Relaxed structures: Ga2AlN2P

In Ga2AlN2P, every P atom was replaced by As or Sb. Each began in the structure of Ga2AlN2P, and the atoms and the lattice relaxed within its symmetry.

Ga2AlN2P (P3m1), relaxed in r2SCAN (our DFT code):
{"group": "P3m1", "cell": {"a": 3.368, "c": 16.737}, "sites": [["Al", "1a", 0, 0, 0.1343], ["Al", "1c", "2/3", "1/3", 0.9925], ["Ga", "1a", 0, 0, 0.4918], ["Ga", "1a", 0, 0, 0.8458], ["Ga", "1c", "2/3", "1/3", 0.3408], ["Ga", "1c", "2/3", "1/3", 0.6958], ["N", "1a", 0, 0, 0.9637], ["N", "1c", "2/3", "1/3", 0.1055], ["N", "1c", "2/3", "1/3", 0.4576], ["N", "1c", "2/3", "1/3", 0.8132], ["P", "1a", 0, 0, 0.2764], ["P", "1a", 0, 0, 0.6327]]}

Ga2AlN2P (P3m1), relaxed in PBEsol (our DFT code):
{"group": "P3m1", "cell": {"a": 3.362, "c": 16.754}, "sites": [["Al", "1a", 0, 0, 0.1335], ["Al", "1c", "2/3", "1/3", 0.9922], ["Ga", "1a", 0, 0, 0.4917], ["Ga", "1a", 0, 0, 0.8459], ["Ga", "1c", "2/3", "1/3", 0.3413], ["Ga", "1c", "2/3", "1/3", 0.6964], ["N", "1a", 0, 0, 0.9639], ["N", "1c", "2/3", "1/3", 0.1054], ["N", "1c", "2/3", "1/3", 0.4579], ["N", "1c", "2/3", "1/3", 0.8137], ["P", "1a", 0, 0, 0.2757], ["P", "1a", 0, 0, 0.6325]]}

Ga2AlN2P (P3m1), relaxed in MS-PBEl (VASP):
{"group": "P3m1", "cell": {"a": 3.379, "c": 16.819}, "sites": [["Al", "1a", 0, 0, 0.134], ["Al", "1c", "2/3", "1/3", 0.9923], ["Ga", "1a", 0, 0, 0.4915], ["Ga", "1a", 0, 0, 0.8463], ["Ga", "1c", "2/3", "1/3", 0.3411], ["Ga", "1c", "2/3", "1/3", 0.6957], ["N", "1a", 0, 0, 0.9639], ["N", "1c", "2/3", "1/3", 0.1053], ["N", "1c", "2/3", "1/3", 0.4573], ["N", "1c", "2/3", "1/3", 0.8131], ["P", "1a", 0, 0, 0.2765], ["P", "1a", 0, 0, 0.6329]]}

Ga2AlN2P (P3m1), relaxed in HSE06 (our DFT code):
{"group": "P3m1", "cell": {"a": 3.369, "c": 16.72}, "sites": [["Al", "1a", 0, 0, 0.1342], ["Al", "1c", "2/3", "1/3", 0.9926], ["Ga", "1a", 0, 0, 0.4915], ["Ga", "1a", 0, 0, 0.8461], ["Ga", "1c", "2/3", "1/3", 0.3405], ["Ga", "1c", "2/3", "1/3", 0.6959], ["N", "1a", 0, 0, 0.9636], ["N", "1c", "2/3", "1/3", 0.1053], ["N", "1c", "2/3", "1/3", 0.4577], ["N", "1c", "2/3", "1/3", 0.8136], ["P", "1a", 0, 0, 0.2761], ["P", "1a", 0, 0, 0.6328]]}

Ga2AlN2As (P3m1), relaxed in r2SCAN (our DFT code):
{"group": "P3m1", "cell": {"a": 3.405, "c": 17.103}, "sites": [["Al", "1a", 0, 0, 0.1275], ["Al", "1c", "2/3", "1/3", 0.991], ["As", "1a", 0, 0, 0.2723], ["As", "1a", 0, 0, 0.6336], ["Ga", "1a", 0, 0, 0.4887], ["Ga", "1a", 0, 0, 0.8488], ["Ga", "1c", "2/3", "1/3", 0.3428], ["Ga", "1c", "2/3", "1/3", 0.7037], ["N", "1a", 0, 0, 0.9647], ["N", "1c", "2/3", "1/3", 0.1017], ["N", "1c", "2/3", "1/3", 0.457], ["N", "1c", "2/3", "1/3", 0.8183]]}

Ga2AlN2As (P3m1), relaxed in PBEsol (our DFT code):
{"group": "P3m1", "cell": {"a": 3.395, "c": 17.141}, "sites": [["Al", "1a", 0, 0, 0.1266], ["Al", "1c", "2/3", "1/3", 0.9907], ["As", "1a", 0, 0, 0.2715], ["As", "1a", 0, 0, 0.6331], ["Ga", "1a", 0, 0, 0.4885], ["Ga", "1a", 0, 0, 0.8491], ["Ga", "1c", "2/3", "1/3", 0.3433], ["Ga", "1c", "2/3", "1/3", 0.7046], ["N", "1a", 0, 0, 0.9649], ["N", "1c", "2/3", "1/3", 0.1015], ["N", "1c", "2/3", "1/3", 0.4572], ["N", "1c", "2/3", "1/3", 0.819]]}

Ga2AlN2As (P3m1), relaxed in HSE06 (our DFT code):
{"group": "P3m1", "cell": {"a": 3.407, "c": 17.068}, "sites": [["Al", "1a", 0, 0, 0.1266], ["Al", "1c", "2/3", "1/3", 0.9906], ["As", "1a", 0, 0, 0.2719], ["As", "1a", 0, 0, 0.634], ["Ga", "1a", 0, 0, 0.4895], ["Ga", "1a", 0, 0, 0.8488], ["Ga", "1c", "2/3", "1/3", 0.3431], ["Ga", "1c", "2/3", "1/3", 0.7035], ["N", "1a", 0, 0, 0.9646], ["N", "1c", "2/3", "1/3", 0.1012], ["N", "1c", "2/3", "1/3", 0.4574], ["N", "1c", "2/3", "1/3", 0.8187]]}

Ga2AlN2Sb (P3m1), unstable to distortion according to a learned potential, relaxed in r2SCAN (our DFT code):
{"group": "P3m1", "cell": {"a": 3.136, "c": 23.057}, "sites": [["Al", "1a", 0, 0, 0.0948], ["Al", "1c", "2/3", "1/3", 0.9869], ["Ga", "1a", 0, 0, 0.49], ["Ga", "1a", 0, 0, 0.8769], ["Ga", "1c", "2/3", "1/3", 0.3749], ["Ga", "1c", "2/3", "1/3", 0.762], ["N", "1a", 0, 0, 0.9626], ["N", "1c", "2/3", "1/3", 0.0696], ["N", "1c", "2/3", "1/3", 0.4608], ["N", "1c", "2/3", "1/3", 0.8494], ["Sb", "1a", 0, 0, 0.2145], ["Sb", "1a", 0, 0, 0.6075]]}

Ga2AlN2Sb (P3m1), unstable to distortion according to a learned potential, relaxed in PBEsol (our DFT code):
{"group": "P3m1", "cell": {"a": 3.131, "c": 22.246}, "sites": [["Al", "1a", 0, 0, 0.0998], ["Al", "1c", "2/3", "1/3", 0.9875], ["Ga", "1a", 0, 0, 0.4894], ["Ga", "1a", 0, 0, 0.8734], ["Ga", "1c", "2/3", "1/3", 0.3699], ["Ga", "1c", "2/3", "1/3", 0.754], ["N", "1a", 0, 0, 0.9622], ["N", "1c", "2/3", "1/3", 0.0734], ["N", "1c", "2/3", "1/3", 0.4595], ["N", "1c", "2/3", "1/3", 0.8448], ["Sb", "1a", 0, 0, 0.2242], ["Sb", "1a", 0, 0, 0.612]]}

Ga2AlN2Sb (P3m1), unstable to distortion according to a learned potential, relaxed in HSE06 (our DFT code):
{"group": "P3m1", "cell": {"a": 3.136, "c": 22.8}, "sites": [["Al", "1a", 0, 0, 0.0949], ["Al", "1c", "2/3", "1/3", 0.9859], ["Ga", "1a", 0, 0, 0.4922], ["Ga", "1a", 0, 0, 0.8748], ["Ga", "1c", "2/3", "1/3", 0.3758], ["Ga", "1c", "2/3", "1/3", 0.7585], ["N", "1a", 0, 0, 0.9614], ["N", "1c", "2/3", "1/3", 0.0694], ["N", "1c", "2/3", "1/3", 0.4629], ["N", "1c", "2/3", "1/3", 0.8469], ["Sb", "1a", 0, 0, 0.2157], ["Sb", "1a", 0, 0, 0.6116]]}

Ga2AlN2As (P3m1), held on the lattice of Ga2AlN2P, relaxed in r2SCAN (our DFT code):
{"group": "P3m1", "cell": {"a": 3.368, "c": 16.737}, "sites": [["Al", "1a", 0, 0, 0.1264], ["Al", "1c", "2/3", "1/3", 0.9904], ["As", "1a", 0, 0, 0.2714], ["As", "1a", 0, 0, 0.6332], ["Ga", "1a", 0, 0, 0.4891], ["Ga", "1a", 0, 0, 0.8485], ["Ga", "1c", "2/3", "1/3", 0.3426], ["Ga", "1c", "2/3", "1/3", 0.7035], ["N", "1a", 0, 0, 0.9655], ["N", "1c", "2/3", "1/3", 0.1022], ["N", "1c", "2/3", "1/3", 0.4579], ["N", "1c", "2/3", "1/3", 0.8194]]}

Ga2AlN2As (P3m1), held on the lattice of Ga2AlN2P, relaxed in PBEsol (our DFT code):
{"group": "P3m1", "cell": {"a": 3.362, "c": 16.753}, "sites": [["Al", "1a", 0, 0, 0.1255], ["Al", "1c", "2/3", "1/3", 0.9902], ["As", "1a", 0, 0, 0.2705], ["As", "1a", 0, 0, 0.6325], ["Ga", "1a", 0, 0, 0.4881], ["Ga", "1a", 0, 0, 0.849], ["Ga", "1c", "2/3", "1/3", 0.3428], ["Ga", "1c", "2/3", "1/3", 0.7048], ["N", "1a", 0, 0, 0.966], ["N", "1c", "2/3", "1/3", 0.1022], ["N", "1c", "2/3", "1/3", 0.458], ["N", "1c", "2/3", "1/3", 0.8205]]}

Ga2AlN2As (P3m1), held on the lattice of Ga2AlN2P, relaxed in MS-PBEl (VASP):
{"group": "P3m1", "cell": {"a": 3.379, "c": 16.819}, "sites": [["Al", "1a", 0, 0, 0.126], ["Al", "1c", "2/3", "1/3", 0.9901], ["As", "1a", 0, 0, 0.2712], ["As", "1a", 0, 0, 0.6338], ["Ga", "1a", 0, 0, 0.4884], ["Ga", "1a", 0, 0, 0.8481], ["Ga", "1c", "2/3", "1/3", 0.3422], ["Ga", "1c", "2/3", "1/3", 0.7052], ["N", "1a", 0, 0, 0.9652], ["N", "1c", "2/3", "1/3", 0.102], ["N", "1c", "2/3", "1/3", 0.4575], ["N", "1c", "2/3", "1/3", 0.8201]]}

Ga2AlN2As (P3m1), held on the lattice of Ga2AlN2P, relaxed in HSE06 (our DFT code):
{"group": "P3m1", "cell": {"a": 3.369, "c": 16.72}, "sites": [["Al", "1a", 0, 0, 0.1256], ["Al", "1c", "2/3", "1/3", 0.9901], ["As", "1a", 0, 0, 0.2709], ["As", "1a", 0, 0, 0.6337], ["Ga", "1a", 0, 0, 0.4897], ["Ga", "1a", 0, 0, 0.8485], ["Ga", "1c", "2/3", "1/3", 0.343], ["Ga", "1c", "2/3", "1/3", 0.7034], ["N", "1a", 0, 0, 0.9654], ["N", "1c", "2/3", "1/3", 0.1017], ["N", "1c", "2/3", "1/3", 0.4582], ["N", "1c", "2/3", "1/3", 0.8198]]}
